Relaxed structures: Ca3MgO4

A uniaxial stress strained Ca3MgO4 along [001]. Positive strain is tensile. Indices refer to the conventional cell of the ordered crystal (Cmmm). On the cubic axes of the simpler crystal in which Mg and Ca aren't told apart, [001] is of the type <110>. The atoms and the rest of the lattice relaxed, so that the only stress is the imposed one.

Ca3MgO4 (Cmmm), relaxed in BEEF-vdW (VASP):
{"group": "Cmmm", "cell": {"a": 6.688, "b": 9.454, "c": 3.345}, "sites": [["Ca", "2a", 0, 0, 0], ["Ca", "4f", 0.25, 0.25, 0.5], ["Mg", "2b", 0, 0.5, 0], ["O", "4h", 0.236, 0.5, 0.5], ["O", "4i", 0, 0.2575, 0]]}

Ca3MgO4 (Cmmm), relaxed in r2SCAN+D3(BJ) (our DFT code):
{"group": "Cmmm", "cell": {"a": 6.573, "b": 9.287, "c": 3.286}, "sites": [["Ca", "2a", 0, 0, 0], ["Ca", "4f", 0.25, 0.25, 0.5], ["Mg", "2b", 0, 0.5, 0], ["O", "4h", 0.2356, 0.5, 0.5], ["O", "4i", 0, 0.2579, 0]]}

Ca3MgO4 (Cmmm), -1.6% uniaxial strain along [001], relaxed in r2SCAN (our DFT code):
{"group": "Cmmm", "cell": {"a": 6.623, "b": 9.371, "c": 3.249}, "sites": [["Ca", "2a", 0, 0, 0], ["Ca", "4f", 0.25, 0.25, 0.5], ["Mg", "2b", 0, 0.5, 0], ["O", "4h", 0.234, 0.5, 0.5], ["O", "4i", 0, 0.256, 0]]}

Ca3MgO4 (Cmmm), -1.6% uniaxial strain along [001], relaxed in PBEsol (our DFT code):
{"group": "Cmmm", "cell": {"a": 6.594, "b": 9.335, "c": 3.236}, "sites": [["Ca", "2a", 0, 0, 0], ["Ca", "4f", 0.25, 0.25, 0.5], ["Mg", "2b", 0, 0.5, 0], ["O", "4h", 0.2349, 0.5, 0.5], ["O", "4i", 0, 0.2552, 0]]}

Ca3MgO4 (Cmmm), -1.6% uniaxial strain along [001], relaxed in BEEF-vdW (VASP):
{"group": "Cmmm", "cell": {"a": 6.704, "b": 9.503, "c": 3.291}, "sites": [["Ca", "2a", 0, 0, 0], ["Ca", "4f", 0.25, 0.25, 0.5], ["Mg", "2b", 0, 0.5, 0], ["O", "4h", 0.2339, 0.5, 0.5], ["O", "4i", 0, 0.2555, 0]]}

Ca3MgO4 (Cmmm), -1.6% uniaxial strain along [001], relaxed in r2SCAN+D3(BJ) (our DFT code):
{"group": "Cmmm", "cell": {"a": 6.596, "b": 9.324, "c": 3.234}, "sites": [["Ca", "2a", 0, 0, 0], ["Ca", "4f", 0.25, 0.25, 0.5], ["Mg", "2b", 0, 0.5, 0], ["O", "4h", 0.2339, 0.5, 0.5], ["O", "4i", 0, 0.2563, 0]]}

Ca3MgO4 (Cmmm), -0.8% uniaxial strain along [001], relaxed in r2SCAN (our DFT code):
{"group": "Cmmm", "cell": {"a": 6.612, "b": 9.35, "c": 3.275}, "sites": [["Ca", "2a", 0, 0, 0], ["Ca", "4f", 0.25, 0.25, 0.5], ["Mg", "2b", 0, 0.5, 0], ["O", "4h", 0.2349, 0.5, 0.5], ["O", "4i", 0, 0.2569, 0]]}

Ca3MgO4 (Cmmm), -0.8% uniaxial strain along [001], relaxed in PBEsol (our DFT code):
{"group": "Cmmm", "cell": {"a": 6.583, "b": 9.315, "c": 3.262}, "sites": [["Ca", "2a", 0, 0, 0], ["Ca", "4f", 0.25, 0.25, 0.5], ["Mg", "2b", 0, 0.5, 0], ["O", "4h", 0.2358, 0.5, 0.5], ["O", "4i", 0, 0.256, 0]]}

Ca3MgO4 (Cmmm), -0.8% uniaxial strain along [001], relaxed in BEEF-vdW (VASP):
{"group": "Cmmm", "cell": {"a": 6.695, "b": 9.478, "c": 3.318}, "sites": [["Ca", "2a", 0, 0, 0], ["Ca", "4f", 0.25, 0.25, 0.5], ["Mg", "2b", 0, 0.5, 0], ["O", "4h", 0.2349, 0.5, 0.5], ["O", "4i", 0, 0.2565, 0]]}

Ca3MgO4 (Cmmm), -0.8% uniaxial strain along [001], relaxed in r2SCAN+D3(BJ) (our DFT code):
{"group": "Cmmm", "cell": {"a": 6.584, "b": 9.306, "c": 3.26}, "sites": [["Ca", "2a", 0, 0, 0], ["Ca", "4f", 0.25, 0.25, 0.5], ["Mg", "2b", 0, 0.5, 0], ["O", "4h", 0.2347, 0.5, 0.5], ["O", "4i", 0, 0.2571, 0]]}

Ca3MgO4 (Cmmm), +0.8% uniaxial strain along [001], relaxed in r2SCAN (our DFT code):
{"group": "Cmmm", "cell": {"a": 6.593, "b": 9.308, "c": 3.328}, "sites": [["Ca", "2a", 0, 0, 0], ["Ca", "4f", 0.25, 0.25, 0.5], ["Mg", "2b", 0, 0.5, 0], ["O", "4h", 0.2368, 0.5, 0.5], ["O", "4i", 0, 0.2585, 0]]}

Ca3MgO4 (Cmmm), +0.8% uniaxial strain along [001], relaxed in PBEsol (our DFT code):
{"group": "Cmmm", "cell": {"a": 6.562, "b": 9.274, "c": 3.315}, "sites": [["Ca", "2a", 0, 0, 0], ["Ca", "4f", 0.25, 0.25, 0.5], ["Mg", "2b", 0, 0.5, 0], ["O", "4h", 0.2376, 0.5, 0.5], ["O", "4i", 0, 0.2576, 0]]}

Ca3MgO4 (Cmmm), +0.8% uniaxial strain along [001], relaxed in BEEF-vdW (VASP):
{"group": "Cmmm", "cell": {"a": 6.682, "b": 9.429, "c": 3.372}, "sites": [["Ca", "2a", 0, 0, 0], ["Ca", "4f", 0.25, 0.25, 0.5], ["Mg", "2b", 0, 0.5, 0], ["O", "4h", 0.237, 0.5, 0.5], ["O", "4i", 0, 0.2585, 0]]}

Ca3MgO4 (Cmmm), +0.8% uniaxial strain along [001], relaxed in r2SCAN+D3(BJ) (our DFT code):
{"group": "Cmmm", "cell": {"a": 6.562, "b": 9.268, "c": 3.313}, "sites": [["Ca", "2a", 0, 0, 0], ["Ca", "4f", 0.25, 0.25, 0.5], ["Mg", "2b", 0, 0.5, 0], ["O", "4h", 0.2365, 0.5, 0.5], ["O", "4i", 0, 0.2586, 0]]}

Ca3MgO4 (Cmmm), +1.6% uniaxial strain along [001], relaxed in r2SCAN (our DFT code):
{"group": "Cmmm", "cell": {"a": 6.584, "b": 9.287, "c": 3.354}, "sites": [["Ca", "2a", 0, 0, 0], ["Ca", "4f", 0.25, 0.25, 0.5], ["Mg", "2b", 0, 0.5, 0], ["O", "4h", 0.2378, 0.5, 0.5], ["O", "4i", 0, 0.2593, 0]]}

Ca3MgO4 (Cmmm), +1.6% uniaxial strain along [001], relaxed in PBEsol (our DFT code):
{"group": "Cmmm", "cell": {"a": 6.553, "b": 9.253, "c": 3.341}, "sites": [["Ca", "2a", 0, 0, 0], ["Ca", "4f", 0.25, 0.25, 0.5], ["Mg", "2b", 0, 0.5, 0], ["O", "4h", 0.2385, 0.5, 0.5], ["O", "4i", 0, 0.2583, 0]]}

Ca3MgO4 (Cmmm), +1.6% uniaxial strain along [001], relaxed in BEEF-vdW (VASP):
{"group": "Cmmm", "cell": {"a": 6.676, "b": 9.405, "c": 3.398}, "sites": [["Ca", "2a", 0, 0, 0], ["Ca", "4f", 0.25, 0.25, 0.5], ["Mg", "2b", 0, 0.5, 0], ["O", "4h", 0.2381, 0.5, 0.5], ["O", "4i", 0, 0.2594, 0]]}

Ca3MgO4 (Cmmm), +1.6% uniaxial strain along [001], relaxed in r2SCAN+D3(BJ) (our DFT code):
{"group": "Cmmm", "cell": {"a": 6.552, "b": 9.249, "c": 3.339}, "sites": [["Ca", "2a", 0, 0, 0], ["Ca", "4f", 0.25, 0.25, 0.5], ["Mg", "2b", 0, 0.5, 0], ["O", "4h", 0.2374, 0.5, 0.5], ["O", "4i", 0, 0.2594, 0]]}

Ca3MgO4 (Cmmm), +1.6% uniaxial strain along [001], other dimensions held, relaxed in r2SCAN (our DFT code):
{"group": "Cmmm", "cell": {"a": 6.602, "b": 9.33, "c": 3.354}, "sites": [["Ca", "2a", 0, 0, 0], ["Ca", "4f", 0.25, 0.25, 0.5], ["Mg", "2b", 0, 0.5, 0], ["O", "4h", 0.2376, 0.5, 0.5], ["O", "4i", 0, 0.2589, 0]]}

Ca3MgO4 (Cmmm), +1.6% uniaxial strain along [001], other dimensions held, relaxed in PBEsol (our DFT code):
{"group": "Cmmm", "cell": {"a": 6.572, "b": 9.294, "c": 3.341}, "sites": [["Ca", "2a", 0, 0, 0], ["Ca", "4f", 0.25, 0.25, 0.5], ["Mg", "2b", 0, 0.5, 0], ["O", "4h", 0.2383, 0.5, 0.5], ["O", "4i", 0, 0.2579, 0]]}

Ca3MgO4 (Cmmm), +1.6% uniaxial strain along [001], other dimensions held, relaxed in BEEF-vdW (VASP):
{"group": "Cmmm", "cell": {"a": 6.688, "b": 9.454, "c": 3.398}, "sites": [["Ca", "2a", 0, 0, 0], ["Ca", "4f", 0.25, 0.25, 0.5], ["Mg", "2b", 0, 0.5, 0], ["O", "4h", 0.2377, 0.5, 0.5], ["O", "4i", 0, 0.2589, 0]]}

Ca3MgO4 (Cmmm), +1.6% uniaxial strain along [001], other dimensions held, relaxed in r2SCAN+D3(BJ) (our DFT code):
{"group": "Cmmm", "cell": {"a": 6.573, "b": 9.287, "c": 3.339}, "sites": [["Ca", "2a", 0, 0, 0], ["Ca", "4f", 0.25, 0.25, 0.5], ["Mg", "2b", 0, 0.5, 0], ["O", "4h", 0.2372, 0.5, 0.5], ["O", "4i", 0, 0.259, 0]]}
